Relaxed structures: In2GaP3

In In2GaP3, one P atom in 12 (site 4 of 4) was replaced by Ge, As or Sb. All runs used one cell of 24 atoms, in which the atoms and the lattice relaxed.

In2GaP3 (Pmm2), relaxed in r2SCAN (VASP):
{"group": "Pmm2", "cell": {"a": 4.059, "b": 12.203, "c": 5.762}, "sites": [["Ga", "2g", 0, 0.1619, 0.9981], ["In", "1b", 0, 0.5, 0.0015], ["In", "1c", 0.5, 0, 0.4982], ["In", "2h", 0.5, 0.3256, 0.5005], ["P", "1a", 0, 0, 0.7659], ["P", "1d", 0.5, 0.5, 0.2626], ["P", "2g", 0, 0.322, 0.7638], ["P", "2h", 0.5, 0.1637, 0.2235]]}

Ge substituting for P (site 4 of 4) in In2GaP3 (Pmm2), 1 in 12, spin-polarized, relaxed in r2SCAN (VASP):
{"group": "Amm2", "cell": {"a": 12.248, "b": 8.048, "c": 11.684}, "sites": [["Ga", "8f", 0.1606, 0.2489, 0.2499], ["Ge", "2b", 0.5, 0, 0.1143], ["In", "2a", 0, 0, 0.5009], ["In", "2a", 0, 0, 0.9987], ["In", "4c", 0.3211, 0, 0.9992], ["In", "4c", 0.3249, 0, 0.5006], ["In", "4e", 0.5, 0.2495, 0.2565], ["P", "2b", 0.5, 0, 0.6193], ["P", "4c", 0.1603, 0, 0.1373], ["P", "4c", 0.1631, 0, 0.6378], ["P", "4d", 0, 0.2495, 0.3662], ["P", "8f", 0.3185, 0.2498, 0.868]]}

Ge substituting for P (site 4 of 4) in In2GaP3 (Pmm2), 1 in 12, spin-polarized, relaxed in PBEsol (VASP):
{"group": "Amm2", "cell": {"a": 12.21, "b": 8.013, "c": 11.625}, "sites": [["Ga", "8f", 0.1606, 0.2487, 0.2497], ["Ge", "2b", 0.5, 0, 0.1138], ["In", "2a", 0, 0, 0.5011], ["In", "2a", 0, 0, 0.9985], ["In", "4c", 0.3208, 0, 0.9994], ["In", "4c", 0.3251, 0, 0.5007], ["In", "4e", 0.5, 0.2494, 0.2568], ["P", "2b", 0.5, 0, 0.6195], ["P", "4c", 0.1601, 0, 0.1371], ["P", "4c", 0.1631, 0, 0.6378], ["P", "4d", 0, 0.2493, 0.3663], ["P", "8f", 0.3187, 0.2498, 0.868]]}

As substituting for P (site 4 of 4) in In2GaP3 (Pmm2), 1 in 12, relaxed in r2SCAN (VASP):
{"group": "Amm2", "cell": {"a": 12.245, "b": 8.14, "c": 11.551}, "sites": [["As", "2b", 0.5, 0, 0.1179], ["Ga", "8f", 0.1612, 0.2497, 0.2505], ["In", "2a", 0, 0, 0.0002], ["In", "2a", 0, 0, 0.5007], ["In", "4c", 0.3206, 0, 0.9978], ["In", "4c", 0.3254, 0, 0.5002], ["In", "4e", 0.5, 0.2454, 0.7523], ["P", "2b", 0.5, 0, 0.6187], ["P", "4c", 0.1619, 0, 0.1384], ["P", "4c", 0.1634, 0, 0.6382], ["P", "4d", 0, 0.2499, 0.367], ["P", "8f", 0.3206, 0.2495, 0.3681]]}

As substituting for P (site 4 of 4) in In2GaP3 (Pmm2), 1 in 12, relaxed in PBEsol (VASP):
{"group": "Amm2", "cell": {"a": 12.199, "b": 8.114, "c": 11.502}, "sites": [["As", "2b", 0.5, 0, 0.1178], ["Ga", "8f", 0.1612, 0.2497, 0.2504], ["In", "2a", 0, 0, 0.0001], ["In", "2a", 0, 0, 0.5007], ["In", "4c", 0.3204, 0, 0.9977], ["In", "4c", 0.3254, 0, 0.5002], ["In", "4e", 0.5, 0.2452, 0.7525], ["P", "2b", 0.5, 0, 0.6186], ["P", "4c", 0.1618, 0, 0.1385], ["P", "4c", 0.1634, 0, 0.6383], ["P", "4d", 0, 0.2499, 0.3672], ["P", "8f", 0.3207, 0.2494, 0.3681]]}

Sb substituting for P (site 4 of 4) in In2GaP3 (Pmm2), 1 in 12, relaxed in r2SCAN (VASP):
{"group": "Amm2", "cell": {"a": 12.342, "b": 8.195, "c": 11.606}, "sites": [["Ga", "8f", 0.1602, 0.2489, 0.2496], ["In", "2a", 0, 0, 0.5003], ["In", "2a", 0, 0, 0.9984], ["In", "4c", 0.31, 0, 0.9937], ["In", "4c", 0.325, 0, 0.5014], ["In", "4e", 0.5, 0.2363, 0.7591], ["P", "2b", 0.5, 0, 0.6193], ["P", "4c", 0.1581, 0, 0.1385], ["P", "4c", 0.1628, 0, 0.6381], ["P", "4d", 0, 0.2497, 0.3667], ["P", "8f", 0.3177, 0.2487, 0.3682], ["Sb", "2b", 0.5, 0, 0.1159]]}

Sb substituting for P (site 4 of 4) in In2GaP3 (Pmm2), 1 in 12, relaxed in PBEsol (VASP):
{"group": "Amm2", "cell": {"a": 12.29, "b": 8.164, "c": 11.549}, "sites": [["Ga", "8f", 0.1601, 0.249, 0.2495], ["In", "2a", 0, 0, 0.5003], ["In", "2a", 0, 0, 0.9983], ["In", "4c", 0.3096, 0, 0.9936], ["In", "4c", 0.3251, 0, 0.5014], ["In", "4e", 0.5, 0.2363, 0.7593], ["P", "2b", 0.5, 0, 0.6193], ["P", "4c", 0.1579, 0, 0.1388], ["P", "4c", 0.1628, 0, 0.6382], ["P", "4d", 0, 0.2496, 0.3669], ["P", "8f", 0.3179, 0.2485, 0.3681], ["Sb", "2b", 0.5, 0, 0.1155]]}
